Hexagonal Zr4ZnPbC2 from first principles

This crystal was built from Ti4ZnPbC2 (P-6m2; itself made from Ti2AlC by substitution) by replacing Ti by Zr.

We optimised the atoms and lattice with plane-wave PBE in GPAW, keeping the symmetry. For comparison we relaxed it with the machine-learned potential MACE-MPA-0.

Computing times, on virtual CPUs of a shared server
Method | k-points | One run
PBE (GPAW) | 14×14×3 | 2.1 min on 4 CPUs
MACE-MPA-0 | n/a | under 1 s on 1 CPU
One run is the wall time to compute the 8-atom cell from scratch, at fixed geometry with those k-points, plus any analysis of its bands, orbitals and charges, which differs between methods.

The density of states is a broadened average over interpolated bands, and can be 20% or more from the value at the Fermi level itself. The formation energy's elemental references include diamond-cubic C.

Property | PBE | MACE-MPA-0
Formation energy (eV/atom) | −0.665 | −0.639
Volume per atom (Å³) | 17.91 | 17.84
Bulk modulus (GPa) | n/a | 109
Density of states at E_F (states/eV per atom) | 0.53 | n/a

It has no band gap in PBE, and the states at the Fermi level are mainly Zr d.

At 0 K, MACE-MPA-0 finds no imaginary vibration in a supercell of 32 atoms.

The crystal is hexagonal (P-6m2). Its primitive cell in POSCAR format:
Zr4ZnPbC2
1.0
1.6795 0 2.909
1.6795 0 -2.909
0 14.6601 0
C Zr Zn Pb
2 4 1 1
Direct
0.6667 0.3333 0.743
0.6667 0.3333 0.257
0 0 0.8272
0.3333 0.6667 0.3423
0.3333 0.6667 0.6577
0 0 0.1728
0 0 0.5
0.3333 0.6667 0